Relaxed structures: Mo6AlSi

In Mo6AlSi, every Mo atom was replaced by Cr, Mn, Ta or W. Each began in the structure of Mo6AlSi, and the atoms and the lattice relaxed within its symmetry.

Cr6AlSi (Pm-3), relaxed in PBE (VASP):
{"group": "Pm-3", "cell": {"a": 4.551}, "sites": [["Al", "1b", 0.5, 0.5, 0.5], ["Cr", "6g", 0, 0.2453, 0.5], ["Si", "1a", 0, 0, 0]]}

Mn6AlSi (Pm-3), held on the lattice of Mo6AlSi, spin-polarized, relaxed in PBE (VASP):
{"group": "Pm-3", "cell": {"a": 4.939}, "sites": [["Al", "1b", 0.5, 0.5, 0.5], ["Mn", "6g", 0, 0.2484, 0.5], ["Si", "1a", 0, 0, 0]]}
